Relaxed structures: VFe2Al

Biaxial strain was applied to VFe2Al in the (110) plane. Positive strain is tensile. The atoms and the rest of the lattice relaxed, so that the only stress is the imposed one.

VFe2Al (Fm-3m), relaxed in PBE (GPAW):
{"group": "Fm-3m", "cell": {"a": 5.719}, "sites": [["Al", "4a", 0, 0, 0], ["Fe", "8c", 0.25, 0.25, 0.25], ["V", "4b", 0, 0, 0.5]]}

VFe2Al (Fm-3m), relaxed in WC (SIESTA):
{"group": "Fm-3m", "cell": {"a": 5.655}, "sites": [["Al", "4a", 0, 0, 0], ["Fe", "8c", 0.25, 0.25, 0.25], ["V", "4b", 0, 0, 0.5]]}

VFe2Al (Fm-3m), -2% biaxial strain in the (110) plane, relaxed in PBE (GPAW):
{"group": "Immm", "cell": {"a": 3.963, "b": 4.094, "c": 5.604}, "sites": [["Al", "2a", 0, 0, 0], ["Fe", "4j", 0, 0.5, 0.2489], ["V", "2c", 0, 0, 0.5]]}

VFe2Al (Fm-3m), -2% biaxial strain in the (110) plane, relaxed in WC (SIESTA):
{"group": "Immm", "cell": {"a": 3.919, "b": 4.048, "c": 5.542}, "sites": [["Al", "2a", 0, 0, 0], ["Fe", "4j", 0, 0.5, 0.2489], ["V", "2c", 0, 0, 0.5]]}

VFe2Al (Fm-3m), -1% biaxial strain in the (110) plane, relaxed in PBE (GPAW):
{"group": "Immm", "cell": {"a": 4.003, "b": 4.069, "c": 5.662}, "sites": [["Al", "2a", 0, 0, 0], ["Fe", "4j", 0, 0.5, 0.2494], ["V", "2c", 0, 0, 0.5]]}

VFe2Al (Fm-3m), -1% biaxial strain in the (110) plane, relaxed in WC (SIESTA):
{"group": "Immm", "cell": {"a": 3.959, "b": 4.026, "c": 5.599}, "sites": [["Al", "2a", 0, 0, 0], ["Fe", "4j", 0, 0.5, 0.2495], ["V", "2c", 0, 0, 0.5]]}

VFe2Al (Fm-3m), +1% biaxial strain in the (110) plane, relaxed in PBE (GPAW):
{"group": "Immm", "cell": {"a": 4.018, "b": 4.084, "c": 5.776}, "sites": [["Al", "2a", 0, 0, 0], ["Fe", "4j", 0, 0.5, 0.2493], ["V", "2c", 0, 0, 0.5]]}

VFe2Al (Fm-3m), +1% biaxial strain in the (110) plane, relaxed in WC (SIESTA):
{"group": "Immm", "cell": {"a": 3.974, "b": 4.039, "c": 5.712}, "sites": [["Al", "2a", 0, 0, 0], ["Fe", "4j", 0, 0.5, 0.2493], ["V", "2c", 0, 0, 0.5]]}

VFe2Al (Fm-3m), +2% biaxial strain in the (110) plane, relaxed in PBE (GPAW):
{"group": "Immm", "cell": {"a": 3.992, "b": 4.125, "c": 5.833}, "sites": [["Al", "2a", 0, 0, 0], ["Fe", "4j", 0, 0.5, 0.2486], ["V", "2c", 0, 0, 0.5]]}

VFe2Al (Fm-3m), +2% biaxial strain in the (110) plane, relaxed in LDA (VASP):
{"group": "Immm", "cell": {"a": 3.9, "b": 4.035, "c": 5.706}, "sites": [["Al", "2a", 0, 0, 0], ["Fe", "4j", 0, 0.5, 0.2484], ["V", "2c", 0, 0, 0.5]]}

VFe2Al (Fm-3m), +2% biaxial strain in the (110) plane, relaxed in r2SCAN (VASP):
{"group": "Immm", "cell": {"a": 3.954, "b": 4.081, "c": 5.771}, "sites": [["Al", "2a", 0, 0, 0], ["Fe", "4j", 0, 0.5, 0.2487], ["V", "2c", 0, 0, 0.5]]}

VFe2Al (Fm-3m), +2% biaxial strain in the (110) plane, relaxed in WC (SIESTA):
{"group": "Immm", "cell": {"a": 3.949, "b": 4.079, "c": 5.768}, "sites": [["Al", "2a", 0, 0, 0], ["Fe", "4j", 0, 0.5, 0.2486], ["V", "2c", 0, 0, 0.5]]}

VFe2Al (Fm-3m), +2% biaxial strain in the (110) plane, other dimensions held, relaxed in PBE (GPAW):
{"group": "Immm", "cell": {"a": 4.044, "b": 4.125, "c": 5.833}, "sites": [["Al", "2a", 0, 0, 0], ["Fe", "4j", 0, 0.5, 0.2491], ["V", "2c", 0, 0, 0.5]]}

VFe2Al (Fm-3m), +2% biaxial strain in the (110) plane, other dimensions held, relaxed in WC (SIESTA):
{"group": "Immm", "cell": {"a": 3.999, "b": 4.079, "c": 5.768}, "sites": [["Al", "2a", 0, 0, 0], ["Fe", "4j", 0, 0.5, 0.2489], ["V", "2c", 0, 0, 0.5]]}
